Crystal record: Zr3Ni (P4/mmm)

The starting structure is a calculated one from the Alexandria database (agm003165442).

We optimised the atoms and lattice with plane-wave PBEsol in our DFT code, keeping the symmetry. For comparison we relaxed it with the hybrid HSE06 (our DFT code).

Computing times, on virtual CPUs of a shared Intel Xeon server
Method | k-points | One run
PBEsol (our DFT code) | 11×11×5 | 25 s on 1 CPU
r2SCAN (our DFT code) | 11×11×5 | 33 s on 1 CPU
OFR2 (VASP) | 11×11×5 | not given
HSE06 (our DFT code) | 9×9×4 | 83 s on 2 CPUs
PBEsol+DMFT (w2dynamics) | 14×14×6 | not given
One run is the wall time to compute the 4-atom cell from scratch, at fixed geometry with those k-points, plus any analysis of its bands, orbitals and charges, which differs between methods. DMFT's k-points and times are for primitive cells, which can have fewer atoms, and one run covers its bands and all the iterations of its loop.

The properties listed below are for a state with no moment on Ni. The plasma energy is the unscreened one, from the bands' slopes on the Fermi surface, which was sampled on a fine grid of its own, and not on the k-mesh. It is not the plasmon's energy, which is shifted by transitions between bands. Among metals that have been measured, Drude fits to optical data mostly come within 10% of such values for simple and noble metals. They are up to about 40% lower for transition metals and their compounds, and lower still for strongly correlated ones. The mean over directions is a root mean square. The resistivity is only the part that phonons cause in a perfect, ordered crystal, by the Boltzmann equation with harmonic phonons and no thermal expansion. In tests, half of 74 compounds measured 1.1 to 2 times r2SCAN's value, or 1.2 to 2.1 times PBEsol's, in part from their defects. A quarter measured more, carbides often several times as much, and a few about a third less than was computed. The mean over directions is the inverse of the mean conductivity, and is near a polycrystal's value. HSE06 tends to make a metal's bands too wide and its moments too large, so a GGA is often nearer to measurement.

The crystal is tetragonal (P4/mmm). Its primitive cell in extended XYZ format, in Å:
4
Lattice="3.1885 0 0 0 3.1885 0 0 0 7.4398" pbc="T T T"
Ni 0 0 3.72
Zr 0 0 0
Zr 1.594 1.594 2.138
Zr 1.594 1.594 5.302

Property | PBEsol | HSE06
Formation energy (eV/atom) | −0.214 | −0.152
Volume per atom (Å³) | 18.91 | 19.51
Resistivity from phonons at 300 K (mean over directions), in μΩ cm | 42.6 | n/a
Drude plasma energy (mean over directions), in eV | 4.29 | n/a

It has no band gap in PBEsol, and the states at the Fermi level are mainly Zr d. It has none in HSE06 either. Dynamical mean-field theory (PBEsol+DMFT in w2dynamics; U = 8.5 eV and J = 0.93 eV on Ni d) describes the paramagnet at 600 K. Such results depend on U and J. The paramagnet is a Fermi liquid. It has a mass enhancement of 1.1 and no large unscreened d moment.

At 0 K, PBEsol finds no imaginary vibration in a supercell of 128 atoms, though r2SCAN in our DFT code finds an imaginary vibration in a supercell of 128 atoms, which may only come from too few k-points.